Relaxed structures: K2TlSbCl6

In K2TlSbCl6, one Sb atom in 4 was replaced by Mg, Si or Bi. All runs used one cell of 40 atoms, in which the atoms and the lattice relaxed.

K2TlSbCl6 (R3), relaxed in PBEsol (our DFT code):
{"group": "R3", "cell": {"a": 7.624, "c": 19.535}, "sites": [["Cl", "9b", 0.0097, 0.3926, 0.437], ["Cl", "9b", 0.0764, 0.6905, 0.2819], ["K", "3a", 0, 0, 0.4883], ["K", "3a", 0, 0, 0.9986], ["Sb", "3a", 0, 0, 0.6987], ["Tl", "3a", 0, 0, 0.2055]]}

K2TlSbCl6 (R3), relaxed in rev-vdW-DF2 (CP2K):
{"group": "R3", "cell": {"a": 7.746, "c": 19.404}, "sites": [["Cl", "9b", 0.0104, 0.3883, 0.4381], ["Cl", "9b", 0.068, 0.6765, 0.2793], ["K", "3a", 0, 0, 0.4861], ["K", "3a", 0, 0, 0.9998], ["Sb", "3a", 0, 0, 0.6992], ["Tl", "3a", 0, 0, 0.2108]]}

Mg substituting for Sb in K2TlSbCl6 (R3), 1 in 4, relaxed in PBEsol (our DFT code):
{"group": "R3", "cell": {"a": 15.041, "c": 19.227}, "sites": [["Cl", "9b", 0.003, 0.808, 0.5654], ["Cl", "9b", 0.0135, 0.3027, 0.5583], ["Cl", "9b", 0.0342, 0.1862, 0.7207], ["Cl", "9b", 0.0365, 0.6932, 0.725], ["Cl", "9b", 0.0415, 0.8863, 0.219], ["Cl", "9b", 0.1426, 0.4564, 0.7171], ["Cl", "9b", 0.1501, 0.037, 0.3687], ["Cl", "9b", 0.1749, 0.1468, 0.9016], ["K", "3a", 0, 0, 0.0171], ["K", "3a", 0, 0, 0.4933], ["K", "9b", 0.0168, 0.5052, 0.0029], ["K", "9b", 0.1749, 0.3539, 0.8572], ["Mg", "3a", 0, 0, 0.2899], ["Sb", "9b", 0.005, 0.5042, 0.3049], ["Tl", "3a", 0, 0, 0.8032], ["Tl", "9b", 0.1696, 0.8294, 0.1273]]}

Si substituting for Sb in K2TlSbCl6 (R3), 1 in 4, relaxed in PBEsol (our DFT code):
{"group": "R3", "cell": {"a": 15.048, "c": 19.264}, "sites": [["Cl", "9b", 0.0106, 0.3095, 0.5627], ["Cl", "9b", 0.0302, 0.6918, 0.725], ["Cl", "9b", 0.0343, 0.1966, 0.7255], ["Cl", "9b", 0.0488, 0.9024, 0.2221], ["Cl", "9b", 0.1457, 0.0474, 0.3644], ["Cl", "9b", 0.1462, 0.6712, 0.2334], ["Cl", "9b", 0.1583, 0.4635, 0.7187], ["Cl", "9b", 0.176, 0.1541, 0.8999], ["K", "3a", 0, 0, 0.5001], ["K", "3a", 0, 0, 0.9996], ["K", "9b", 0.0148, 0.5002, 0.0043], ["K", "9b", 0.1749, 0.8221, 0.8531], ["Sb", "9b", 0.0035, 0.5057, 0.3051], ["Si", "3a", 0, 0, 0.2905], ["Tl", "3a", 0, 0, 0.7967], ["Tl", "9b", 0.1658, 0.3384, 0.1262]]}

Si substituting for Sb in K2TlSbCl6 (R3), 1 in 4, relaxed in r2SCAN (our DFT code):
{"group": "R3", "cell": {"a": 15.235, "c": 19.289}, "sites": [["Cl", "9b", 0.0116, 0.3129, 0.5643], ["Cl", "9b", 0.0301, 0.6931, 0.7256], ["Cl", "9b", 0.0351, 0.2002, 0.7261], ["Cl", "9b", 0.0492, 0.9038, 0.2198], ["Cl", "9b", 0.1456, 0.0484, 0.3623], ["Cl", "9b", 0.1496, 0.6741, 0.2337], ["Cl", "9b", 0.1622, 0.4632, 0.7184], ["Cl", "9b", 0.1759, 0.1558, 0.9003], ["K", "3a", 0, 0, 0.4997], ["K", "3a", 0, 0, 0.9983], ["K", "9b", 0.0159, 0.5007, 0.0047], ["K", "9b", 0.1749, 0.8202, 0.8556], ["Sb", "9b", 0.0031, 0.5059, 0.306], ["Si", "3a", 0, 0, 0.2878], ["Tl", "3a", 0, 0, 0.7952], ["Tl", "9b", 0.1653, 0.3395, 0.1256]]}

Si substituting for Sb in K2TlSbCl6 (R3), 1 in 4, relaxed in rev-vdW-DF2 (CP2K):
{"group": "R3", "cell": {"a": 15.231, "c": 19.186}, "sites": [["Cl", "9b", 0.0014, 0.6415, 0.3961], ["Cl", "9b", 0.0117, 0.3119, 0.5628], ["Cl", "9b", 0.0304, 0.2025, 0.7311], ["Cl", "9b", 0.0501, 0.9031, 0.2168], ["Cl", "9b", 0.1473, 0.0493, 0.3606], ["Cl", "9b", 0.1522, 0.6737, 0.2349], ["Cl", "9b", 0.167, 0.4691, 0.7211], ["Cl", "9b", 0.1743, 0.6857, 0.5656], ["K", "3a", 0, 0, 0.4974], ["K", "3a", 0, 0, 0.9948], ["K", "9b", 0.0176, 0.5008, 0.0049], ["K", "9b", 0.1771, 0.8197, 0.8577], ["Sb", "9b", 0.0038, 0.5068, 0.3063], ["Si", "3a", 0, 0, 0.2847], ["Tl", "3a", 0, 0, 0.79], ["Tl", "9b", 0.1647, 0.3382, 0.1226]]}

Bi substituting for Sb in K2TlSbCl6 (R3), 1 in 4, relaxed in PBEsol (our DFT code):
{"group": "R3", "cell": {"a": 15.26, "c": 19.602}, "sites": [["Bi", "3a", 0, 0, 0.3022], ["Cl", "9b", 0.004, 0.3088, 0.5632], ["Cl", "9b", 0.0059, 0.8084, 0.5626], ["Cl", "9b", 0.0226, 0.8599, 0.23], ["Cl", "9b", 0.0389, 0.1923, 0.7171], ["Cl", "9b", 0.0392, 0.6929, 0.717], ["Cl", "9b", 0.1404, 0.0058, 0.389], ["Cl", "9b", 0.1545, 0.4617, 0.718], ["Cl", "9b", 0.1711, 0.141, 0.896], ["K", "3a", 0, 0, 0.0012], ["K", "3a", 0, 0, 0.5132], ["K", "9b", 0.0018, 0.5008, 0.5103], ["K", "9b", 0.1671, 0.8313, 0.3341], ["Sb", "9b", 0.1665, 0.3338, 0.6342], ["Tl", "3a", 0, 0, 0.7945], ["Tl", "9b", 0.1667, 0.3346, 0.1273]]}

Bi substituting for Sb in K2TlSbCl6 (R3), 1 in 4, relaxed in r2SCAN (our DFT code):
{"group": "R3", "cell": {"a": 15.472, "c": 19.589}, "sites": [["Bi", "3a", 0, 0, 0.303], ["Cl", "9b", 0.0026, 0.3098, 0.5631], ["Cl", "9b", 0.0051, 0.809, 0.5626], ["Cl", "9b", 0.0211, 0.8601, 0.2303], ["Cl", "9b", 0.0397, 0.1951, 0.7163], ["Cl", "9b", 0.0403, 0.6958, 0.7161], ["Cl", "9b", 0.138, 0.0029, 0.39], ["Cl", "9b", 0.1564, 0.4609, 0.7173], ["Cl", "9b", 0.1702, 0.1423, 0.896], ["K", "3a", 0, 0, 0.0013], ["K", "3a", 0, 0, 0.5155], ["K", "9b", 0.0014, 0.5006, 0.5119], ["K", "9b", 0.167, 0.8315, 0.3341], ["Sb", "9b", 0.1665, 0.3338, 0.634], ["Tl", "3a", 0, 0, 0.794], ["Tl", "9b", 0.1665, 0.3352, 0.1265]]}

Bi substituting for Sb in K2TlSbCl6 (R3), 1 in 4, relaxed in rev-vdW-DF2 (CP2K):
{"group": "R3", "cell": {"a": 15.505, "c": 19.463}, "sites": [["Bi", "3a", 0, 0, 0.3025], ["Cl", "9b", 0.0019, 0.1382, 0.3922], ["Cl", "9b", 0.0039, 0.3118, 0.5625], ["Cl", "9b", 0.0064, 0.8106, 0.5614], ["Cl", "9b", 0.0208, 0.8577, 0.2295], ["Cl", "9b", 0.0349, 0.1951, 0.7193], ["Cl", "9b", 0.0354, 0.6952, 0.7191], ["Cl", "9b", 0.1616, 0.4662, 0.7204], ["Cl", "9b", 0.1714, 0.1431, 0.8944], ["K", "3a", 0, 0, 0.5169], ["K", "3a", 0, 0, 0.9995], ["K", "9b", 0.0014, 0.5011, 0.5125], ["K", "9b", 0.1669, 0.831, 0.3332], ["Sb", "9b", 0.1665, 0.3341, 0.6334], ["Tl", "3a", 0, 0, 0.789], ["Tl", "9b", 0.1666, 0.3346, 0.1221]]}
